Relaxed structures: RuNiAl2

A uniaxial stress strained RuNiAl2 along [100]. Positive strain is tensile. The atoms and the rest of the lattice relaxed, so that the only stress is the imposed one.

RuNiAl2 (Cmmm), relaxed in PBEsol (GPAW):
{"group": "Cmmm", "cell": {"a": 5.738, "b": 11.557, "c": 3.024}, "sites": [["Al", "4e", 0.25, 0.25, 0], ["Al", "4g", 0.2492, 0, 0], ["Ni", "4j", 0, 0.1211, 0.5], ["Ru", "4j", 0, 0.3711, 0.5]]}

RuNiAl2 (Cmmm), +1% uniaxial strain along [100], relaxed in PBEsol (GPAW):
{"group": "Cmmm", "cell": {"a": 5.795, "b": 11.532, "c": 3.015}, "sites": [["Al", "4e", 0.25, 0.25, 0], ["Al", "4g", 0.2496, 0, 0], ["Ni", "4j", 0, 0.1208, 0.5], ["Ru", "4j", 0, 0.3709, 0.5]]}

RuNiAl2 (Cmmm), +2% uniaxial strain along [100], relaxed in PBEsol (GPAW):
{"group": "Cmmm", "cell": {"a": 5.853, "b": 11.508, "c": 3.005}, "sites": [["Al", "4e", 0.25, 0.25, 0], ["Al", "4g", 0.2498, 0.5, 0], ["Ni", "4j", 0, 0.1205, 0.5], ["Ru", "4j", 0, 0.3707, 0.5]]}

RuNiAl2 (Cmmm), +3% uniaxial strain along [100], relaxed in PBEsol (GPAW):
{"group": "Cmmm", "cell": {"a": 5.91, "b": 11.483, "c": 2.995}, "sites": [["Al", "4e", 0.25, 0.25, 0], ["Al", "4g", 0.2493, 0.5, 0], ["Ni", "4j", 0, 0.1202, 0.5], ["Ru", "4j", 0, 0.3705, 0.5]]}

RuNiAl2 (Cmmm), +3% uniaxial strain along [100], other dimensions held, relaxed in PBEsol (GPAW):
{"group": "Cmmm", "cell": {"a": 5.91, "b": 11.557, "c": 3.024}, "sites": [["Al", "4e", 0.25, 0.25, 0], ["Al", "4g", 0.2488, 0.5, 0], ["Ni", "4j", 0, 0.1202, 0.5], ["Ru", "4j", 0, 0.3705, 0.5]]}
